Relaxed structures: GeBiSbTe4

Hydrostatic pressure was applied to GeBiSbTe4. The atoms and the lattice relaxed at each pressure.

GeBiSbTe4 (I-4m2), at 0.5 GPa, relaxed in PBE:
{"group": "I-4m2", "cell": {"a": 6.161, "c": 12.093}, "sites": [["Bi", "2d", 0, 0.5, 0.75], ["Ge", "2a", 0, 0, 0], ["Sb", "2b", 0, 0, 0.5], ["Te", "4e", 0, 0, 0.2462], ["Te", "4f", 0, 0.5, 0.0094]]}

GeBiSbTe4 (I-4m2), at 1 GPa, relaxed in PBE:
{"group": "I-4m2", "cell": {"a": 6.139, "c": 12.035}, "sites": [["Bi", "2d", 0, 0.5, 0.75], ["Ge", "2a", 0, 0, 0], ["Sb", "2b", 0, 0, 0.5], ["Te", "4e", 0, 0, 0.2459], ["Te", "4f", 0, 0.5, 0.0106]]}

GeBiSbTe4 (I-4m2), at 2 GPa, relaxed in PBE:
{"group": "I-4m2", "cell": {"a": 6.099, "c": 11.929}, "sites": [["Bi", "2d", 0, 0.5, 0.75], ["Ge", "2a", 0, 0, 0], ["Sb", "2b", 0, 0, 0.5], ["Te", "4e", 0, 0, 0.2455], ["Te", "4f", 0, 0.5, 0.0127]]}
